Relaxed structures: Fe3Ga

The amount of Ge in Fe3Ga was varied, by putting it in place of one Fe atom (next to 8 Fe) in cells of 32, 16 and 8 atoms. In each cell the atoms and the lattice relaxed.

Fe3Ga (Fm-3m), spin-polarized, relaxed in LDA (CP2K):
{"group": "Fm-3m", "cell": {"a": 5.623}, "sites": [["Fe", "4a", 0, 0, 0], ["Fe", "8c", 0.25, 0.25, 0.25], ["Ga", "4b", 0, 0, 0.5]]}

Ge substituting for Fe (next to 8 Fe) in Fe3Ga (Fm-3m), 4.17% Ge, spin-polarized, relaxed in PBEsol (our DFT code):
{"group": "Fm-3m", "cell": {"a": 11.345}, "sites": [["Fe", "4b", 0, 0, 0.5], ["Fe", "24d", 0, 0.25, 0.25], ["Fe", "32f", 0.1233, 0.1233, 0.1233], ["Fe", "32f", 0.1258, 0.1258, 0.3742], ["Ga", "8c", 0.25, 0.25, 0.25], ["Ga", "24e", 0, 0, 0.2559], ["Ge", "4a", 0, 0, 0]]}

Ge substituting for Fe (next to 8 Fe) in Fe3Ga (Fm-3m), 4.17% Ge, spin-polarized, relaxed in r2SCAN (VASP) (doubtful):
{"group": "Fm-3m", "cell": {"a": 11.616}, "sites": [["Fe", "4b", 0, 0, 0.5], ["Fe", "24d", 0, 0.25, 0.25], ["Fe", "32f", 0.1228, 0.1228, 0.1228], ["Fe", "32f", 0.1264, 0.1264, 0.3736], ["Ga", "8c", 0.25, 0.25, 0.25], ["Ga", "24e", 0, 0, 0.2583], ["Ge", "4a", 0, 0, 0]]}

Ge substituting for Fe (next to 8 Fe) in Fe3Ga (Fm-3m), 8.33% Ge, spin-polarized, relaxed in PBEsol (our DFT code):
{"group": "Pm-3m", "cell": {"a": 5.674}, "sites": [["Fe", "3c", 0, 0.5, 0.5], ["Fe", "8g", 0.2481, 0.2481, 0.2481], ["Ga", "1b", 0.5, 0.5, 0.5], ["Ga", "3d", 0, 0, 0.5], ["Ge", "1a", 0, 0, 0]]}

Ge substituting for Fe (next to 8 Fe) in Fe3Ga (Fm-3m), 8.33% Ge, spin-polarized, relaxed in r2SCAN (VASP) (doubtful):
{"group": "Pm-3m", "cell": {"a": 5.816}, "sites": [["Fe", "3c", 0, 0.5, 0.5], ["Fe", "8g", 0.2481, 0.2481, 0.2481], ["Ga", "1b", 0.5, 0.5, 0.5], ["Ga", "3d", 0, 0, 0.5], ["Ge", "1a", 0, 0, 0]]}

Ge substituting for Fe (next to 8 Fe) in Fe3Ga (Fm-3m), 16.7% Ge, spin-polarized, relaxed in PBEsol (our DFT code):
8
Lattice="0 2.8255 -2.8255 0 2.8255 2.8255 5.6199 0 0" pbc="T T T"
Fe 1.408 1.413 -1.413
Fe 4.212 1.413 -1.413
Ge 0 0 0
Ga 2.81 0 0
Ga 0 2.826 0
Fe 2.81 2.826 0
Fe 1.408 1.413 1.413
Fe 4.212 1.413 1.413

Ge substituting for Fe (next to 8 Fe) in Fe3Ga (Fm-3m), 16.7% Ge, spin-polarized, relaxed in r2SCAN (VASP) (doubtful):
8
Lattice="0 3.0577 -3.0577 0 3.0577 3.0577 5.3815 0 0" pbc="T T T"
Fe 1.31 1.529 -1.529
Fe 4.071 1.529 -1.529
Ge 0 0 0
Ga 2.691 0 0
Ga 0 3.058 0
Fe 2.691 3.058 0
Fe 1.31 1.529 1.529
Fe 4.071 1.529 1.529
